Crystal record: Hf2Nb2Si3Ge (Pm)

This crystal was modelled from Hf2Ti2Si3Ge (Pm; itself made from TiSi by substitution) by replacing Ti by Nb.

How was it computed?
Structure relaxed by PBEsol in the program VASP. Relaxed separately: the machine-learned potential SevenNet-l3i5.

Computing times, on virtual CPUs of a shared server
Method | k-points | One run
PBEsol (VASP) | 8×10×5 | 2.8 min on 4 CPUs
LAK (VASP) | 8×10×5 | 8.9 min on 8 CPUs
SevenNet-l3i5 | n/a | under 1 s on 1 CPU
One run is the wall time to compute the 8-atom cell from scratch, at fixed geometry with those k-points, plus any analysis of its bands, orbitals and charges, which differs between methods.

The density of states is a broadened average over interpolated bands, and can be 20% or more from the value at the Fermi level itself.

Where are the atoms?
The crystal is monoclinic, Pm (No. 6), with a = 5.126 Å, b = 3.718 Å, c = 7.228 Å, β = 110.5°. Its sites are Si 1a (0.542, 0, 0.211), 1b (0.858, 1/2, 0.289), 1b (0.867, 1/2, 0.792); Nb 1b (0.408, 1/2, 0.418), 1b (0.412, 1/2, 0.938); Ge 1a (0.531, 0, 0.708); Hf 1a (0.983, 0, 0.569), 1a (0.992, 0, 0.074).

What does the calculation predict?
Method | Formation energy (eV/atom) | Volume per atom (Å³) | Bulk modulus (GPa) | Density of states at E_F (states/eV per atom)
PBEsol | −0.692 | 16.13 | n/a | 0.50
SevenNet-l3i5 | −0.664 | 16.59 | 154 | n/a

It has no band gap in PBEsol, and the states at the Fermi level are mainly Nb d and Hf d.

What is known of its stability?
At 0 K, SevenNet-l3i5 finds no imaginary vibration in a supercell of 32 atoms.